Relaxed structures: Hf2ZrSe6

Sheets with different numbers of (0001) layers were taken from layered Hf2ZrSe6, stacked as in the bulk. Each sheet stands free in vacuum, and its atoms and in-plane lattice relaxed.

A sheet of Hf2ZrSe6 (P-31m), 4 layers, relaxed in PBE+D3(BJ):
36
Lattice="6.4571 0 0 -3.2285 5.592 0 0 0 34.3955" pbc="T T F"
Se 4.292 0 6.497
Se 1.083 1.875 6.497
Se -2.146 3.717 6.497
Zr 0 0 8.097
Hf 3.229 1.864 8.088
Hf 0 3.728 8.088
Se 2.167 0 9.68
Se -1.084 1.877 9.68
Se 2.145 3.715 9.68
Se 4.291 0 12.577
Se 1.083 1.876 12.577
Se -2.146 3.716 12.577
Zr 0 0 14.166
Hf 3.229 1.864 14.166
Hf 0 3.728 14.166
Se 2.166 0 15.755
Se -1.083 1.876 15.755
Se 2.145 3.716 15.755
Se 4.291 0 18.641
Se 1.083 1.876 18.641
Se -2.145 3.716 18.641
Zr 0 0 20.23
Hf 3.229 1.864 20.23
Hf 0 3.728 20.23
Se 2.166 0 21.819
Se -1.083 1.876 21.819
Se 2.146 3.716 21.819
Se 4.29 0 24.715
Se 1.084 1.877 24.715
Se -2.145 3.715 24.715
Zr 0 0 26.299
Hf 3.229 1.864 26.307
Hf 0 3.728 26.307
Se 2.165 0 27.898
Se -1.083 1.875 27.898
Se 2.146 3.717 27.898
